Crystal record: CdAl2SnSb4 (Cm)

The starting structure is that of InAlSb2 (R3m), with In replaced by equal parts of Cd and Sn in one ordered arrangement.

Method
We optimised the atoms and lattice with plane-wave PBEsol in VASP, keeping the symmetry. For comparison we relaxed it with the machine-learned potential PET-MAD-S 1.6.

Computing times, on virtual CPUs of a shared server
Method | k-points | One run
PBEsol (VASP) | 6×6×3 | 4.2 min on 1 CPU
PET-MAD-S 1.6 | n/a | under 1 s on 1 CPU
One run is the wall time to compute the 8-atom cell from scratch, at fixed geometry with those k-points, plus any analysis of its bands, orbitals and charges, which differs between methods.

Properties
Property | PBEsol | PET-MAD-S 1.6
Formation energy (eV/atom) | −0.029 | −0.158
Volume per atom (Å³) | 31.67 | 32.00
Bulk modulus (GPa) | 47 | 46
Highest TO phonon at Γ (cm⁻¹) | 309 | 313

It has no band gap in PBEsol.

Stability
At 0 K, PBEsol finds no imaginary vibration at the zone centre.

Structure
{"space_group": "Cm (No. 8)", "abc_angstrom": [14.844, 4.478, 7.74], "angles": [90, 99.93, 90], "sites": [["Al", "2a", 0.5006, 0, 0.4995], ["Al", "2a", 0.0015, 0, 0.9981], ["Cd", "2a", 0.2427, 0, 0.7609], ["Sn", "2a", 0.7544, 0, 0.2429], ["Sb", "2a", 0.8205, 0, 0.9294], ["Sb", "2a", 0.0537, 0, 0.6823], ["Sb", "2a", 0.3173, 0, 0.4523], ["Sb", "2a", 0.5594, 0, 0.1847]]}

Al has 4 Sb at 2.65 to 2.73 Å; Cd has 4 Sb at 2.74 to 2.80 Å; Sn has 4 Sb at 2.77 to 2.85 Å.